Relaxed structures: In4SbTe3

In In4SbTe3, a fraction x of the In atoms was replaced by Al. Every composition used one cell of 8 atoms with 4 of these sites, and the atoms and the lattice relaxed.

In4SbTe3 (I4/mmm), relaxed in r2SCAN (VASP):
{"group": "I4/mmm", "cell": {"a": 6.201, "c": 12.325}, "sites": [["In", "4c", 0, 0.5, 0], ["In", "4e", 0, 0, 0.2452], ["Sb", "2a", 0, 0, 0], ["Te", "2b", 0, 0, 0.5], ["Te", "4d", 0, 0.5, 0.25]]}

In4SbTe3 (I4/mmm), relaxed in PBEsol (VASP):
{"group": "I4/mmm", "cell": {"a": 6.131, "c": 12.207}, "sites": [["In", "4c", 0, 0.5, 0], ["In", "4e", 0, 0, 0.2461], ["Sb", "2a", 0, 0, 0], ["Te", "2b", 0, 0, 0.5], ["Te", "4d", 0, 0.5, 0.25]]}

AlIn3SbTe3 (Immm), unstable to distortion according to a learned potential, relaxed in PBEsol (VASP):
{"group": "Immm", "cell": {"a": 6.029, "b": 6.084, "c": 12.03}, "sites": [["Al", "2d", 0, 0.5, 0], ["In", "2b", 0, 0.5, 0.5], ["In", "4i", 0, 0, 0.2464], ["Sb", "2a", 0, 0, 0], ["Te", "2c", 0, 0, 0.5], ["Te", "4j", 0, 0.5, 0.2371]]}

Al3InSbTe3 (Immm), relaxed in PBEsol (VASP):
{"group": "Immm", "cell": {"a": 5.842, "b": 5.891, "c": 11.698}, "sites": [["Al", "2d", 0, 0.5, 0], ["Al", "4i", 0, 0, 0.2458], ["In", "2b", 0, 0.5, 0.5], ["Sb", "2a", 0, 0, 0], ["Te", "2c", 0, 0, 0.5], ["Te", "4j", 0, 0.5, 0.2398]]}

Al4SbTe3 (I4/mmm), relaxed in PBEsol (VASP):
{"group": "I4/mmm", "cell": {"a": 5.762, "c": 11.52}, "sites": [["Al", "4c", 0, 0.5, 0], ["Al", "4e", 0, 0, 0.2458], ["Sb", "2a", 0, 0, 0], ["Te", "2b", 0, 0, 0.5], ["Te", "4d", 0, 0.5, 0.25]]}
